Trigonal Mg2AsBr from first principles

Mg2AsBr was derived from Zn2AsBr (P3m1; itself made from ZnS by substitution) by replacing Zn by Mg.

PBE+D3(BJ): plane-wave DFT (GPAW), gave the structure
HSE06: hybrid DFT (VASP), at the PBE+D3(BJ) geometry

Computing times, on virtual CPUs of a shared server
Method | k-points | One run
PBE+D3(BJ) (GPAW) | 9×9×2 | 2.8 min on 8 CPUs
HSE06 (VASP) | 5×5×1 | not given
One run is the wall time to compute the 12-atom cell from scratch, at fixed geometry with those k-points, plus any analysis of its bands, orbitals and charges, which differs between methods.

An atom moved by 1.9 Å as the cell relaxed, so its bonds may not be those that it was built with. A machine-learned potential finds that this structure, once disturbed, distorts and gains at least 151 meV per atom. The formation energy's elemental references include the Br2 molecule.

The crystal is trigonal (P3m1). Its primitive cell in POSCAR format:
Mg2AsBr
1.0
4.2408 0 0
-2.1204 3.6726 0
0 0 19.9465
Mg As Br
6 3 3
Direct
0.3333 0.6667 0.8026
0.6667 0.3333 0.3431
0.6667 0.3333 0.6025
0.3333 0.6667 0.1975
0 0 0.4494
0 0 0.9183
0.6667 0.3333 0.4815
0.6667 0.3333 0.8399
0.3333 0.6667 0.3213
0.3333 0.6667 0.989
0 0 0.6654
0 0 0.1395

Property | Method and value
Band gap (eV) | PBE+D3(BJ) gives 0.00, HSE06 gives 0.28
Formation energy (eV/atom) | PBE+D3(BJ) gives −0.805
Volume per atom (Å³) | PBE+D3(BJ) gives 25.89

It has no band gap in PBE+D3(BJ).